Crystal record: ScB3P4 (Amm2)

ScB3P4 was built from AlB3N4 (Amm2; itself made from BN by substitution) by replacing N by P, then replacing Al by Sc.

How was it computed?
rVV10: plane-wave DFT, gave the structure
r2SCAN: meta-GGA DFT, at the rVV10 geometry

Computing times, on virtual CPUs of a shared Intel Xeon (Granite Rapids) server
Method | k-points | One run
rVV10 | 10×4×4 | 2.6 min on 1 CPU
r2SCAN | 10×4×4 | 95 s on 1 CPU
HSE06 | 5×2×2 | 6.4 min on 1 CPU
One run is the wall time to compute the 16-atom cell from scratch, at fixed geometry with those k-points, plus any analysis of its bands, orbitals and charges, which differs between methods.

The cell's proportions changed by 22% as it relaxed. A machine-learned potential finds that this structure, once disturbed, distorts and gains at least 519 meV per atom. The density of states is a broadened average over interpolated bands, and can be 20% or more from the value at the Fermi level itself. The formation energy's elemental references include orthorhombic P. The geometry comes from the rVV10 functional, which tends to make lattice constants too large, by up to about 3%.

What does the calculation predict?
Formation energy (eV/atom): rVV10 gives 0.201
Volume per atom (Å³): rVV10 gives 17.55
Density of states within 0.4 eV of E_F (states/eV per atom): rVV10 gives 0.24, r2SCAN gives 0.19

It has no band gap in rVV10, and the states at the Fermi level are mainly B p, P p and Sc d. The tight-binding model GFN1-xTB disagrees on the density of states within 0.4 eV of E_F, giving 0.92 states/eV per atom.

What is known of its stability?
In rVV10 it is unstable against its elements.

Where are the atoms?
The crystal is orthorhombic (Amm2). Its primitive cell in POSCAR format:
ScB3P4
1.0
3.329 0 0
0 6.5022 6.4864
0 -6.5022 6.4864
B P Sc
6 8 2
Direct
0 0.4894 0.0125
0.5 0.2555 0.7516
0 0.8864 0.8864
0 0.0125 0.4894
0.5 0.6892 0.6892
0.5 0.7516 0.2555
0.5 0.3991 0.9383
0 0.0232 0.0232
0 0.1942 0.6521
0.5 0.8261 0.8261
0.5 0.9383 0.3991
0 0.6273 0.6273
0 0.6521 0.1942
0.5 0.3247 0.3247
0.5 0.1507 0.1507
0 0.4462 0.4462